Crystal record: YZnIn (P63/mmc)

This crystal was built from CaZnIn (C2/m) by replacing Ca by Y, then relaxing it anew from a structure of space group P63/mmc.

Method
We optimised the atoms and lattice with plane-wave r2SCAN in VASP, keeping the symmetry. We then ran the hybrid HSE06 (VASP) on the result. For comparison we relaxed it with PBEsol (VASP) and the machine-learned potential PET-MAD-S 1.6.

Computing times, on virtual CPUs of a shared Intel Xeon server
Method | k-points | One run
r2SCAN (VASP) | 9×9×5 | not given
r2SCAN (GPAW) | 9×9×5 | 2.6 min on 4 CPUs
PBEsol (VASP) | 9×9×5 | not given
HSE06 (VASP) | 8×8×6 | not given
PET-MAD-S 1.6 | n/a | under 1 s on 1 CPU
One run is the wall time to compute the 6-atom cell from scratch, at fixed geometry with those k-points, plus any analysis of its bands, orbitals and charges, which differs between methods. HSE06 (VASP) takes its exact exchange from every second k-point along each axis.

A machine-learned potential finds that this structure, once disturbed, distorts and gains at least 36 meV per atom. HSE06 tends to make a metal's bands too wide and its moments too large, so a GGA is often nearer to measurement. The density of states is a broadened average over interpolated bands, and can be 20% or more from the value at the Fermi level itself.

Structure
data_YZnIn
_symmetry_space_group_name_H-M 'P63/mmc'
_symmetry_Int_Tables_number 194
_cell_length_a 4.616
_cell_length_b 4.616
_cell_length_c 7.354
_cell_angle_alpha 90
_cell_angle_beta 90
_cell_angle_gamma 120
loop_
_atom_site_label
_atom_site_fract_x
_atom_site_fract_y
_atom_site_fract_z
Y1 0 0 0
Zn1 0.3333 0.6667 0.25
In1 0.6667 0.3333 0.25

Properties
Property | Method and value
Formation energy (eV/atom) | r2SCAN gives −0.560, PBEsol gives −0.493, PET-MAD-S 1.6 gives −0.591
Volume per atom (Å³) | r2SCAN gives 22.61, PBEsol gives 21.84, PET-MAD-S 1.6 gives 22.50
Bulk modulus (GPa) | PET-MAD-S 1.6 gives 66
Density of states at E_F (states/eV per atom) | r2SCAN gives 0.50, HSE06 gives 0.32, PBEsol gives 0.60

It has no band gap in r2SCAN. It has none in HSE06 either.

Stability
At 0 K, PET-MAD-S 1.6 finds it unstable, with imaginary vibration at the zone centre (down to 84i cm⁻¹).